Tetragonal Ag2MnCl4 from first principles

Ag2MnCl4 was built from Ag2MnI4 (I-4) by replacing I by Cl.

Method
Structure relaxed by PBEsol in the program VASP. Also run on that structure: the hybrid HSE06 (VASP). Relaxed separately: the machine-learned potential PET-OMat-S.

Computing times, on virtual CPUs of a shared Intel Xeon server
Method | k-points | One run
PBEsol (VASP) | 6×6×6 | not given
rSCAN (Quantum ESPRESSO) | 6×6×6 | 12 min on 16 CPUs
Hartree-Fock (VASP) | 3×3×3 | not given
HSE06 (VASP) | 3×3×3 | not given
PET-OMat-S | n/a | under 1 s on 1 CPU
PBEsol+DMFT (w2dynamics) | 6×6×6 | not given
One run is the wall time to compute the 7-atom cell from scratch, at fixed geometry with those k-points, plus any analysis of its bands, orbitals and charges, which differs between methods. DMFT's k-points and times are for primitive cells, which can have fewer atoms, and one run covers its bands and all the iterations of its loop.

The formation energy's elemental references include antiferromagnetic fcc Mn. Bulk Ag2MnCl4 was computed with parallel spins. At its relaxed geometry under PBEsol, one antiparallel start ends within 15 meV per magnetic atom, so the true order is left open.

Structure
data_Ag2MnCl4
_symmetry_space_group_name_H-M 'I-4'
_symmetry_Int_Tables_number 82
_cell_length_a 5.624
_cell_length_b 5.624
_cell_length_c 11.219
_cell_angle_alpha 90
_cell_angle_beta 90
_cell_angle_gamma 90
loop_
_atom_site_label
_atom_site_fract_x
_atom_site_fract_y
_atom_site_fract_z
Mn1 0 0 0.5
Ag1 0 0 0
Ag2 0.5 0 0.25
Cl1 0.2179 0.2498 0.3751

Stability
At 0 K, PET-OMat-S finds no imaginary vibration in a supercell of 56 atoms.

Properties
Band gap (eV): PBEsol gives 1.63, HSE06 gives 3.49
Formation energy (eV/atom): PBEsol gives −0.665, PET-OMat-S gives −0.890
Spin moment per atom (μB): PBEsol gives 0.71, HSE06 gives 0.71
Volume per atom (Å³): PBEsol gives 25.35, PET-OMat-S gives 28.76

In PBEsol the valence edge is mainly Cl p, Mn d and Ag d; the conduction edge is mainly Ag s and Cl s. Hartree-Fock typically makes a semiconductor's gap 5.9 eV too wide. Hartree-Fock in the program VASP disagrees on the band gap, giving 11.02 eV. Dynamical mean-field theory (PBEsol+DMFT in w2dynamics; U = 6.8 eV and J = 0.76 eV on Mn d; a static U of 4 eV on Cl p) describes the paramagnet at 600 K. Such results depend on U and J, and a gap is typically 0.6 eV off. The paramagnet is an insulator, whose states are 6% Mn d just below the gap and 1% just above. It has a gap of about 2.9 eV and unscreened d moments of up to 4.8 μB.